Monoclinic WAsI from first principles

The starting structure is that of WTe2 (Pmn2_1), with Te replaced by equal parts of As and I in one ordered arrangement.

We optimised the atoms and lattice with plane-wave r2SCAN+D3(BJ) in VASP, keeping the symmetry. We then ran LDA (Quantum ESPRESSO) on the result. For comparison we relaxed it with rev-vdW-DF2 (VASP).

Computing times, on virtual CPUs of a shared Intel Xeon server
Method | k-points | One run
r2SCAN+D3(BJ) (VASP) | 5×9×3 | not given
r2SCAN+D3(BJ) (GPAW) | 5×9×3 | 3.4 min on 8 CPUs
rev-vdW-DF2 (VASP) | 5×9×3 | not given
LDA (Quantum ESPRESSO) | 5×9×3 | not given
r2SCAN+rVV10 (VASP) | 5×9×3 | not given
One run is the wall time to compute the 12-atom cell from scratch, at fixed geometry with those k-points, plus any analysis of its bands, orbitals and charges, which differs between methods.

The formation energy's elemental references include the I2 molecule. The density of states is a broadened average over interpolated bands, and can be 20% or more from the value at the Fermi level itself.

The crystal is monoclinic (Pm). Its primitive cell in fractional coordinates:
a, b, c = 6.242, 3.429, 13.207 Å; α, β, γ = 90°, 90.8°, 90°
As 0.8098 0.5 0.914
As 0.3186 0 0.8428
As 0.6785 0 0.0724
As 0.3323 0.5 0.6223
I 0.1769 0 0.4099
I 0.6758 0.5 0.366
I 0.832 0 0.6859
I 0.1772 0.5 0.1492
W 0.9444 0.5 0.5333
W 0.0724 0 0.994
W 0.4229 0.5 0.9754
W 0.5591 0 0.5255

In r2SCAN+D3(BJ) it is unstable against its elements.

Property | Method and value
Formation energy (eV/atom) | r2SCAN+D3(BJ) gives 0.154, rev-vdW-DF2 gives 0.126
Density of states within 0.4 eV of E_F (states/eV per atom) | r2SCAN+D3(BJ) gives 0.44, rev-vdW-DF2 gives 0.51, LDA gives 0.51